Relaxed structures: La2Mn2CGe2

One point defect at a time was put into La2Mn2CGe2: Ge vacancy; Mn-on-Ge antisite. The perfect cell has 28 atoms. Its lattice was held, and the atoms relaxed.

La2Mn2CGe2 (C2/m), relaxed in r2SCAN:
{"group": "C2/m", "cell": {"a": 11.229, "b": 4.104, "c": 7.297, "beta": 128.6}, "sites": [["C", "2a", 0, 0, 0], ["Ge", "4i", 0.1864, 0, 0.7496], ["La", "4i", 0.0548, 0.5, 0.2926], ["Mn", "4i", 0.1874, 0, 0.078]]}

A neutral Ge vacancy in La2Mn2CGe2 (C2/m), 28-atom cell, spin-polarized, relaxed in r2SCAN:
27
Lattice="0 -8.2074 0 4.5672 4.1037 -5.6915 6.6621 -4.1037 5.7206" pbc="T T T"
La 3.931 -2.079 -4.035
La 3.931 2.079 -4.035
Ge 8.729 -6.123 -1.697
La 6.178 -4.104 -1.67
Ge 8.729 -2.085 -1.697
Ge 3.123 0 -1.725
La 6.239 0 -1.625
Mn 3.734 -6.091 -0.459
Mn 3.734 -2.116 -0.459
Mn 9.425 0 -0.54
Mn 9.417 -4.104 -0.437
C 5.595 -6.136 0.01
C 0.039 -4.104 -0.002
C 5.595 -2.071 0.01
Mn 1.831 -8.207 0.474
Mn 7.431 -6.11 0.484
Mn 1.882 -4.104 0.528
Mn 7.431 -2.098 0.484
Ge 8.121 -8.207 1.61
La 4.972 -8.207 1.697
La 4.986 -4.104 1.741
Ge 2.48 -6.17 1.766
Ge 8.132 -4.104 1.761
Ge 2.48 -2.037 1.766
La 7.319 -10.208 3.999
La 7.319 -6.207 3.999
C 6.676 -4.104 5.638

A neutral Ge vacancy in La2Mn2CGe2 (C2/m), 28-atom cell, spin-polarized, relaxed in PBEsol:
27
Lattice="0 -8.1518 0 4.5708 4.0759 -5.608 6.5283 -4.0759 5.525" pbc="T T T"
La 3.873 -2.025 -4.025
La 3.873 2.025 -4.025
La 6.168 -4.076 -1.659
Ge 3.123 0 -1.55
La 6.225 0 -1.635
Ge 8.708 -6.1 -1.544
Ge 8.708 -2.052 -1.544
Mn 3.76 -6.057 -0.475
Mn 9.352 -4.076 -0.503
Mn 3.76 -2.095 -0.475
Mn 9.351 0 -0.535
C 5.57 -6.069 -0.018
C 5.57 -2.082 -0.018
Mn 1.761 -8.152 0.426
Mn 7.304 -6.098 0.386
Mn 1.828 -4.076 0.375
Mn 7.304 -2.054 0.386
Ge 7.925 -8.152 1.377
Ge 7.955 -4.076 1.446
Ge 2.384 -6.145 1.523
Ge 2.384 -2.007 1.523
La 4.871 -8.152 1.616
La 4.878 -4.076 1.671
La 7.238 -10.18 3.871
La 7.238 -6.124 3.871
C 6.54 -8.152 5.48
C 6.53 -4.076 5.51

A neutral Mn-on-Ge antisite in La2Mn2CGe2 (C2/m), 28-atom cell, spin-polarized, relaxed in r2SCAN:
28
Lattice="0 -8.2074 0 4.5672 4.1037 -5.6915 6.6621 -4.1037 5.7206" pbc="T T T"
La 3.952 -2.028 -4
La 3.952 2.028 -4
Mn 3.023 -4.104 -1.908
Ge 8.736 -6.15 -1.685
La 6.2 -4.104 -1.67
Ge 8.736 -2.058 -1.685
La 6.238 0 -1.677
Ge 3.138 0 -1.64
Mn 9.412 0 -0.462
Mn 3.76 -6.112 -0.432
Mn 9.441 -4.104 -0.446
Mn 3.76 -2.096 -0.432
C 5.595 -6.164 0.032
C 0.078 -4.104 -0.027
C 5.595 -2.044 0.032
Mn 1.898 -4.104 0.439
Mn 1.822 -8.207 0.527
Mn 7.419 -6.158 0.484
Mn 7.419 -2.05 0.484
La 4.974 -8.207 1.718
Ge 8.127 -8.207 1.743
La 4.979 -4.104 1.718
Ge 8.094 -4.104 1.708
Ge 2.484 -6.151 1.753
Ge 2.484 -2.056 1.753
La 7.327 -10.281 4.037
La 7.327 -6.134 4.037
C 6.672 -4.104 5.696

A neutral Mn-on-Ge antisite in La2Mn2CGe2 (C2/m), 28-atom cell, spin-polarized, relaxed in PBEsol (doubtful):
28
Lattice="0 -8.1518 0 4.5708 4.0759 -5.608 6.5283 -4.0759 5.525" pbc="T T T"
C 4.568 -4.076 -5.56
La 3.899 -2.021 -3.944
La 3.899 2.021 -3.944
La 6.188 -4.076 -1.711
La 6.207 0 -1.711
Ge 8.671 -6.112 -1.582
Ge 8.671 -2.04 -1.582
Mn 3.075 -4.076 -1.463
Ge 3.142 0 -1.475
Mn 3.753 -5.977 -0.538
Mn 9.393 -4.076 -0.522
Mn 3.753 -2.174 -0.538
Mn 9.314 0 -0.467
C 5.514 -6.1 -0.059
C 5.514 -2.052 -0.059
C 0.061 -4.076 -0.018
Mn 1.884 -4.076 0.286
Mn 7.293 -6.161 0.393
Mn 7.293 -1.991 0.393
Mn 1.761 -8.152 0.455
Ge 7.957 -4.076 1.425
Ge 2.408 -6.129 1.479
Ge 2.408 -2.023 1.479
La 4.892 -8.152 1.575
Ge 8.084 -8.152 1.648
La 4.869 -4.076 1.599
La 7.195 -10.22 3.876
La 7.195 -6.084 3.876
